Relaxed structures: CdZnS2

One point defect at a time was put into CdZnS2: S vacancy (site 2 of 4); Cd vacancy (site 1 of 2); Cd vacancy (site 2 of 2). The perfect cell has 32 atoms. Its lattice was held, and the atoms relaxed.

CdZnS2 (Cm), relaxed in r2SCAN:
{"group": "Cm", "cell": {"a": 13.168, "b": 3.954, "c": 6.944, "beta": 99.61}, "sites": [["Cd", "2a", 0, 0, 0.0008], ["Cd", "2a", 0.2431, 0, 0.733], ["S", "2a", 0.1718, 0.5, 0.5266], ["S", "2a", 0.1955, 0, 0.0726], ["S", "2a", 0.4287, 0.5, 0.3189], ["S", "2a", 0.4381, 0, 0.7866], ["Zn", "2a", 0.2484, 0.5, 0.2457], ["Zn", "2a", 0.4918, 0, 0.4838]]}

A neutral S vacancy (site 2 of 4) in CdZnS2 (Cm), 32-atom cell, relaxed in r2SCAN:
31
Lattice="-6.5842 -5.9307 -0.0038 -5.4214 1.9769 -6.8501 7.747 -1.9769 -6.8424" pbc="T T T"
S -3.688 -3.955 -12.289
Cd -1.169 -3.918 -11.935
S -0.469 -1.956 -10.499
Zn -4.783 -3.896 -10.215
Zn 1.853 -1.966 -10.164
S -4.147 -5.893 -9.049
S 2.504 -3.961 -8.971
S -4.098 -1.961 -9.016
Zn -1.857 -5.912 -8.572
Zn -8.342 -3.944 -8.564
Zn -1.779 -1.931 -8.553
S -1.344 -3.939 -7.371
S 5.267 -1.99 -7.385
S -1.163 0.053 -7.356
S -7.729 -2.03 -7.33
Cd 1.118 -3.836 -6.768
Cd -5.427 1.85 -6.785
Cd -5.22 -5.435 -6.657
Cd -5.193 -2.476 -6.644
S 1.704 -1.781 -5.415
S -4.837 -0.194 -5.409
Cd -2.867 -3.967 -5.248
Cd -2.307 -0.06 -5.09
Cd 4.224 -1.94 -5.04
S -1.726 -5.804 -3.735
S -8.238 -3.967 -3.668
S -1.735 -2.109 -3.725
Zn 0.599 -2.034 -3.358
Zn -6.117 -3.965 -2.846
S -5.273 -5.973 -2.166
Zn -2.883 -2.046 -1.689

A neutral S vacancy (site 2 of 4) in CdZnS2 (Cm), 32-atom cell, relaxed in PBEsol:
31
Lattice="-6.536 -5.8891 -0.0025 -5.3803 1.963 -6.7896 7.6917 -1.963 -6.7846" pbc="T T T"
S -3.655 -3.927 -12.182
Cd -1.158 -3.892 -11.831
S -0.467 -1.941 -10.412
Zn -4.751 -3.867 -10.123
Zn 1.842 -1.951 -10.076
S -4.119 -5.848 -8.963
S 2.49 -3.928 -8.891
S -4.068 -1.948 -8.929
Zn -1.839 -5.868 -8.494
Zn -8.282 -3.919 -8.485
Zn -1.762 -1.917 -8.473
S -1.33 -3.91 -7.3
S -7.662 -2.019 -7.259
S 5.233 -1.974 -7.318
S -1.143 0.053 -7.285
Cd 1.116 -3.814 -6.712
Cd -5.384 1.843 -6.727
Cd -5.177 -5.399 -6.595
Cd -5.152 -2.457 -6.583
S 1.695 -1.77 -5.373
S -4.8 -0.192 -5.367
Cd -2.855 -3.94 -5.209
Cd 4.194 -1.924 -4.997
Cd -2.293 -0.061 -5.044
S -1.72 -5.757 -3.708
S -1.729 -2.102 -3.7
S -8.185 -3.94 -3.641
Zn 0.591 -2.021 -3.33
Zn -6.063 -3.937 -2.84
S -5.234 -5.939 -2.146
Zn -2.86 -2.032 -1.67

A neutral Cd vacancy (site 1 of 2) in CdZnS2 (Cm), 32-atom cell, spin-polarized, relaxed in r2SCAN:
31
Lattice="-6.5842 -5.9307 -0.0038 -5.4214 1.9769 -6.8501 7.747 -1.9769 -6.8424" pbc="T T T"
S -3.744 -4.137 -12.253
Cd -1.266 -3.972 -11.88
S -0.497 -1.997 -10.457
Zn -4.725 -3.967 -10.173
Zn 1.845 -1.968 -10.178
S -4.11 -5.94 -8.989
S 2.484 -3.949 -9.031
S -4.119 -1.973 -9.029
Zn -1.789 -5.968 -8.517
Zn -8.451 -3.953 -8.533
Zn -1.819 -1.971 -8.524
S -7.917 -1.967 -7.35
S 5.311 -1.981 -7.356
S -1.315 -3.962 -7.345
S -1.328 0.001 -7.328
Cd 1.178 -4.096 -6.829
Cd -5.429 -1.823 -6.828
Cd 1.161 -0.009 -6.806
S -4.862 -3.89 -5.407
S 1.762 -2.041 -5.396
S -4.909 0.193 -5.409
Cd 4.309 -1.983 -5.059
Cd -2.35 -3.965 -5.021
Cd -2.437 0.029 -5.017
S -1.649 -5.94 -3.595
S -8.22 -3.941 -3.617
S -1.647 -1.964 -3.639
Zn -5.891 -3.987 -3.298
Zn 0.69 -1.94 -3.304
S -5.28 -5.931 -2.2
Zn -2.951 -1.946 -1.678

A neutral Cd vacancy (site 1 of 2) in CdZnS2 (Cm), 32-atom cell, spin-polarized, relaxed in PBEsol (doubtful):
31
Lattice="-6.536 -5.8891 -0.0025 -5.3803 1.963 -6.7896 7.6917 -1.963 -6.7846" pbc="T T T"
S -3.724 -4.134 -12.177
Cd -1.28 -3.941 -11.783
S -0.496 -1.983 -10.38
Zn -4.678 -3.933 -10.104
Zn 1.841 -1.964 -10.108
S -4.081 -5.898 -8.918
S 2.461 -3.925 -8.944
S -4.094 -1.955 -8.944
Zn -8.394 -3.922 -8.466
Zn -1.805 -1.958 -8.451
Zn -1.776 -5.95 -8.431
S -1.297 -3.938 -7.282
S -7.849 -1.952 -7.282
S 5.345 -1.968 -7.279
S -1.312 0.003 -7.263
Cd 1.158 -0.008 -6.753
Cd 1.179 -4.063 -6.75
Cd -5.38 -1.813 -6.746
S -4.823 -3.873 -5.354
S -4.878 0.213 -5.388
S 1.749 -2.016 -5.347
Cd -2.331 -3.936 -4.98
Cd 4.275 -1.969 -5.045
Cd -2.439 0.024 -4.976
S -1.637 -5.903 -3.576
S -8.166 -3.914 -3.593
S -1.64 -1.948 -3.607
Zn -5.848 -3.97 -3.255
Zn 0.687 -1.907 -3.264
S -5.262 -5.887 -2.125
Zn -2.932 -1.912 -1.643

A neutral Cd vacancy (site 2 of 2) in CdZnS2 (Cm), 32-atom cell, spin-polarized, relaxed in r2SCAN:
31
Lattice="-6.5842 -5.9307 -0.0038 -5.4214 1.9769 -6.8501 7.747 -1.9769 -6.8424" pbc="T T T"
S -3.7 -3.95 -12.223
Cd -1.194 -3.956 -11.85
S -0.496 -1.924 -10.49
Zn -4.797 -3.928 -10.154
Zn 1.83 -1.982 -10.154
S -4.125 -5.925 -9.043
S 2.444 -3.959 -9
S -4.104 -1.968 -9.018
Zn -8.387 -3.943 -8.561
Zn -1.81 -5.891 -8.543
Zn -1.799 -2.007 -8.528
S -1.387 -3.957 -7.353
S 5.246 -1.973 -7.366
S -1.3 0.003 -7.359
S -7.903 -1.985 -7.323
Cd -5.383 -5.871 -6.811
Cd 1.059 -3.949 -6.823
Cd -5.391 -2.043 -6.814
Cd 7.739 -1.976 -6.842
S -4.715 -3.953 -5.36
S 1.72 -1.975 -5.379
S -4.848 -0.006 -5.387
Cd 4.228 -1.84 -5.017
Cd -2.336 -0.133 -5.024
S -8.21 -4.004 -3.65
S -1.669 -5.794 -3.625
S -1.672 -2.108 -3.617
Zn -5.859 -3.955 -3.359
Zn 0.626 -1.997 -3.309
S -5.282 -5.942 -2.182
Zn -2.98 -2.002 -1.706

A neutral Cd vacancy (site 2 of 2) in CdZnS2 (Cm), 32-atom cell, spin-polarized, relaxed in PBEsol (doubtful):
31
Lattice="-6.536 -5.8891 -0.0025 -5.3803 1.963 -6.7896 7.6917 -1.963 -6.7846" pbc="T T T"
S -3.67 -3.918 -12.119
Cd -1.183 -3.928 -11.758
S -0.496 -1.915 -10.4
Zn -4.784 -3.907 -10.06
Zn 1.817 -1.966 -10.06
S -4.097 -5.881 -8.949
S 2.429 -3.935 -8.925
S -4.079 -1.957 -8.932
Zn -1.789 -5.836 -8.46
Zn -8.314 -3.921 -8.505
Zn -1.784 -2 -8.443
S -7.836 -1.973 -7.265
S 5.213 -1.958 -7.299
S -1.286 0.003 -7.291
S -1.386 -3.926 -7.247
Cd 1.047 -3.918 -6.776
Cd 7.686 -1.962 -6.784
Cd -5.345 -5.804 -6.726
Cd -5.351 -2.059 -6.736
S -4.605 -3.926 -5.295
S 1.712 -1.961 -5.333
S -4.809 -0.012 -5.342
Cd 4.202 -1.824 -4.965
Cd -2.314 -0.132 -4.971
S -1.669 -5.722 -3.63
S -8.158 -3.971 -3.621
S -1.674 -2.126 -3.623
Zn -5.821 -3.928 -3.356
Zn 0.597 -1.979 -3.278
S -5.246 -5.899 -2.164
Zn -2.943 -1.984 -1.708
